Cubic ScRhCuZn from first principles

ScRhCuZn was modelled from ScRhCuAl (F-43m) by replacing Al by Zn.

Structure relaxed by r2SCAN in our DFT code. Relaxed separately: the hybrid HSE06 (our DFT code).

Computing times, on virtual CPUs of a shared AMD EPYC server
Method | k-points | One run
r2SCAN (our DFT code) | 10×10×10 | 28 s on 1 CPU
OFR2 (VASP) | 10×10×10 | not given
LAK (VASP) | 10×10×10 | not given
HSE06 (our DFT code) | 8×8×8 | 27 s on 4 CPUs
One run is the wall time to compute the 4-atom cell from scratch, at fixed geometry with those k-points, plus any analysis of its bands, orbitals and charges, which differs between methods.

The plasma energy is the unscreened one, from the bands' slopes on the Fermi surface, which was sampled on a fine grid of its own, and not on the k-mesh. It is not the plasmon's energy, which is shifted by transitions between bands. Among metals that have been measured, Drude fits to optical data mostly come within 10% of such values for simple and noble metals. They are up to about 40% lower for transition metals and their compounds, and lower still for strongly correlated ones. The product ρλ of resistivity and mean free path follows from the Fermi surface alone, which was sampled on a fine grid of its own, and not on the k-mesh. It assumes one mean free path λ for all electrons, and gives neither ρ nor λ by itself. The smaller it is, the less resistivity a thin film's or wire's surfaces add. As a guide to real films it is rough: among metals that have been measured, fits to resistivity against thickness match it for some, and are larger for most, at times tenfold. HSE06 tends to make a metal's bands too wide and its moments too large, so a GGA is often nearer to measurement.

Method | Formation energy (eV/atom) | Volume per atom (Å³) | Drude plasma energy (mean over directions), in eV | Resistivity times mean free path, ρλ (mean over directions), in 10⁻¹⁶ Ω m²
r2SCAN | −0.507 | 14.73 | 5.80 | 8.79
HSE06 | −0.580 | 15.03 | n/a | n/a

It has no band gap in r2SCAN. It has none in HSE06 either.

At 0 K, PBEsol in our DFT code finds an imaginary vibration in a supercell of 500 atoms, which may only come from too few k-points, though HSE06 finds no imaginary vibration at the zone centre.

The crystal is cubic (F-43m). Its primitive cell in extended XYZ format, in Å:
4
Lattice="0 3.0883 3.0883 3.0883 0 3.0883 3.0883 3.0883 0" pbc="T T T"
Zn 3.088 3.088 3.088
Sc 0 0 0
Cu 1.544 1.544 1.544
Rh 4.632 4.632 4.632